Computed properties of WNi6Zn (P4/mmm)

WNi6Zn was built from MoPd6Zn (P4/mmm) by replacing Pd by Ni, then replacing Mo by W.

We optimised the atoms and lattice with plane-wave r2SCAN, keeping the symmetry. For comparison we relaxed it with the hybrid HSE06, PBEsol and the machine-learned potential MACE-MPA-0.

Computing times, on virtual CPUs of a shared Intel Xeon server
Method | k-points | One run
r2SCAN | 10×10×5 | 58 s on 1 CPU
PBEsol | 10×10×5 | 47 s on 1 CPU
r2SCAN+rVV10 | 10×10×5 | 38 s on 1 CPU
HSE06 | 8×8×4 | 49 s on 4 CPUs
MACE-MPA-0 | n/a | under 1 s on 1 CPU
One run is the wall time to compute the 8-atom cell from scratch, at fixed geometry with those k-points, plus any analysis of its bands, orbitals and charges, which differs between methods.

The properties listed below are for a state with no moment on Ni. HSE06 tends to make a metal's bands too wide and its moments too large, so a GGA is often nearer to measurement. The density of states is a broadened average over interpolated bands, and can be 20% or more from the value at the Fermi level itself.

data_WNi6Zn
_symmetry_space_group_name_H-M 'P4/mmm'
_symmetry_Int_Tables_number 123
_cell_length_a 3.574
_cell_length_b 3.574
_cell_length_c 7.056
_cell_angle_alpha 90
_cell_angle_beta 90
_cell_angle_gamma 90
loop_
_atom_site_label
_atom_site_fract_x
_atom_site_fract_y
_atom_site_fract_z
Zn1 0 0 0.5
W1 0 0 0
Ni1 0.5 0.5 0
Ni2 0.5 0.5 0.5
Ni3 0 0.5 0.2481

Property | r2SCAN | HSE06 | PBEsol | MACE-MPA-0
Formation energy (eV/atom) | −0.126 | −0.038 | −0.185 | −0.155
Volume per atom (Å³) | 11.27 | 11.29 | 11.19 | 11.67
Bulk modulus (GPa) | n/a | 216 | 231 | 194
Density of states at E_F (states/eV per atom) | 0.25 | 0.18 | 0.27 | n/a
Shear modulus (GPa) | n/a | 105 | 114 | 95
Debye temperature from elasticity (K) | n/a | 456 | 474 | 437
Highest phonon at Γ (cm⁻¹) | 282 | 282 | 284 | 245

It has no band gap in r2SCAN, and the states at the Fermi level are mainly Ni d and W d. It has none in HSE06 either.

At 0 K, r2SCAN finds no imaginary vibration at the zone centre.